Ce4Pt3AuIn2 (Amm2)

Ce4Pt3AuIn2 was modelled from Ce2Pt2In (P4/mbm) by replacing 25% of the Pt by Cu in an ordered pattern, then replacing Cu by Au.

Structure relaxed by PBEsol in our DFT code. Relaxed separately: the hybrid HSE06 (our DFT code), the machine-learned potential PET-OMat-S and r2SCAN (our DFT code).

Computing times, on virtual CPUs of a shared AMD EPYC server
Method | k-points | One run
PBEsol (our DFT code) | 4×4×8 | 58 s on 4 CPUs
r2SCAN (our DFT code) | 4×4×8 | 1.9 min on 4 CPUs
MS1 (VASP) | 4×4×8 | not given
HSE06 (our DFT code) | 4×4×8 | 3.1 min on 16 CPUs
PET-OMat-S | n/a | under 1 s on 1 CPU
One run is the wall time to compute the 10-atom cell from scratch, at fixed geometry with those k-points, plus any analysis of its bands, orbitals and charges, which differs between methods.

HSE06 tends to make a metal's bands too wide and its moments too large, so a GGA is often nearer to measurement. The density of states is a broadened average over interpolated bands, and can be 20% or more from the value at the Fermi level itself. The k-mesh alone can make changes of about 3% in the density of states, so its trend here is hardly resolved.

The crystal is orthorhombic (Amm2). Its primitive cell in extended XYZ format, in Å:
10
Lattice="7.7852 0.0227 0 0.0227 7.7852 0 0 0 3.7353" pbc="T T T"
In 0.011 0.015 1.868
In 3.919 3.915 1.868
Ce 1.288 5.169 0
Ce 6.429 2.548 0
Ce 2.574 1.431 0
Ce 5.335 6.478 0
Au 2.903 6.784 1.868
Pt 4.898 1.017 1.868
Pt 1.013 2.863 1.868
Pt 6.767 4.917 1.868

At 0 K, PBEsol finds no imaginary vibration at the zone centre.

Property | PBEsol | HSE06 | PET-OMat-S | r2SCAN
Formation energy (eV/atom) | −0.872 | −1.039 | −0.938 | −1.009
Volume per atom (Å³) | 22.64 | 22.81 | 23.74 | 23.37
Bulk modulus (GPa) | 105 | n/a | 87 | n/a
Density of states at E_F (states/eV per atom) | 1.96 | 0.80 | n/a | 1.74
Shear modulus (GPa) | 38 | n/a | 33 | n/a
Debye temperature from elasticity (K) | 215 | n/a | 201 | n/a
Highest phonon at Γ (cm⁻¹) | 160 | n/a | 153 | n/a

It has no band gap in PBEsol, and the states at the Fermi level are mainly Ce f. It has none in HSE06 either.